Trigonal CrNiPt2Cd2 from first principles

CrNiPt2Cd2 was modelled from CrFePt2Cd2 (R3m; itself made from MnPtSn by substitution) by replacing Fe by Ni.

Method
We optimised the atoms and lattice with plane-wave PBE, keeping the symmetry. For comparison we relaxed it with the machine-learned potential PET-OMat-S.

Computing times, on virtual CPUs of a shared Intel Xeon (Granite Rapids) server
Method | k-points | One run
PBE | 9×9×9 | 1.9 min on 6 CPUs
PET-OMat-S | n/a | under 1 s on 1 CPU
One run is the wall time to compute the 6-atom cell from scratch, at fixed geometry with those k-points, plus any analysis of its bands, orbitals and charges, which differs between methods.

A machine-learned potential finds that this structure, once disturbed, distorts and gains at least 163 meV per atom. The density of states is a broadened average over interpolated bands, and can be 20% or more from the value at the Fermi level itself. Bulk CrNiPt2Cd2 was computed with parallel spins. At its relaxed geometry under PBE, the lower of two antiparallel starts ends about 15 meV per magnetic atom lower, so the moment, gap and stability given are not the ground state's.

Structure
The crystal is trigonal (R3m). Its primitive cell in POSCAR format:
CrNiPt2Cd2
1.0
2.1815 3.7785 0
-2.1815 3.7785 0
0 -2.519 7.1366
Cr Ni Cd Pt
1 1 2 2
Direct
0.0023 0.0023 0.007
0.4991 0.4991 0.4972
0.248 0.248 0.744
0.7516 0.7516 0.2548
0.6239 0.6239 0.8717
0.1251 0.1251 0.3752

Properties
Method | Formation energy (eV/atom) | Spin moment per atom (μB) | Volume per atom (Å³) | Density of states at E_F (states/eV per atom)
PBE | 0.200 | 0.71 | 19.61 | 1.01
PET-OMat-S | 0.235 | n/a | 19.93 | n/a

It has no band gap in PBE, and the states at the Fermi level are mainly Ni d and Cr d.

Stability
At 0 K, PET-OMat-S finds almost no stiffness against one strain. In PBE it is unstable against its elements.